Magnetic moments of LiTi2VF11 (C2/m)

The starting structure is that of NaZr2VF11 (C2/m), with Na replaced by Li, and Zr replaced by Ti.

VASP relaxed the atoms and the lattice in PBE+U, with PBE PAW potentials (Li_sv, F, Ti_pv, V_pv), a 520 eV cutoff, Gaussian smearing of 0.05 eV, U = 3.25 eV on V d and 5×5×4 k-points along the computed cell's own vectors. r2SCAN was run once at that geometry, with no U, from the same starting spins. The spins are collinear and spin–orbit coupling is left out, so no moment has an orbital part. An atom's moment is the part within a sphere round it, so the atoms' moments needn't add up to the cell's. In a test, such moments on V to Ni lay typically 0.2 to 0.4 μB from measured ordered moments.

Computing times, on virtual CPUs of a shared Intel Xeon server
Method | k-points | Work | Runs | Total CPU time
PBE+U (VASP) | 5×5×4 | 1 cell of 15 atoms, relaxed | 3 | 55 min
r2SCAN (VASP) | 5×5×4 | 1 cell of 15 atoms, fixed geometry | 1 | 68 min
A total includes any relaxation, mostly from another method's geometry, and further runs for band edges, spin states, other properties or references, whose cells and meshes can differ.

The PBE+U formation energy is against the pure elements, each relaxed by the same method but with no U on V. It includes the fitted corrections of Wang et al. (2021) that the Materials Project uses: −0.462 eV for each F and −1.700 eV for each V. In a test on known compounds, such values lay typically 0.05 eV per atom from measured enthalpies, and over 0.18 in one case of ten. It doesn't show whether the crystal is stable against other compounds.

The crystal is monoclinic (C2/m). Its 15-atom cell in extended XYZ format, in Å:
15
Lattice="4.3411 -3.2504 -0.0396 4.3411 3.2504 -0.0396 -3.3014 0 6.7738" pbc="T T T"
Li 0 0 0
F 2.008 -1.886 4.737
F 3.372 -1.886 1.958
F 3.372 1.886 1.958
F 2.008 1.886 4.737
F 2.69 0 3.347
F 4.341 1.119 -0.04
F 4.341 -1.119 -0.04
F 5.229 0 2.337
F 0.152 0 4.358
F 3.512 0 5.992
F 1.869 0 0.703
Ti 1.852 0 5.195
Ti 3.529 0 1.499
V -1.651 0 3.387

Spin moments in μB, in the same order of atoms:
PBE+U: 0.00 0.00 0.00 0.00 0.00 0.00 0.00 0.00 −0.01 −0.01 0.00 0.00 0.14 0.14 2.56
r2SCAN: 0.00 0.00 0.00 0.00 0.00 0.00 0.00 0.00 −0.01 −0.01 0.00 0.00 0.19 0.19 2.43

Property | Method and value
Net spin moment of the 15-atom cell | PBE+U gives 3.00 μB, r2SCAN gives 3.00 μB
Formation energy | PBE+U gives −3.514 eV/atom
Volume | PBE+U gives 12.69 Å³ per atom

In PBE+U the state given has parallel spins, and a gap at the computed k-points. Its spins started with sizes of 0.6 μB on Ti and 3 μB on V. The crystal was relaxed from a start with parallel spins. No other order was tried, so the true one is left open. The relaxation kept the symmetry of the atoms and their starting spins. Any distortions of under 0.02 Å were then averaged out.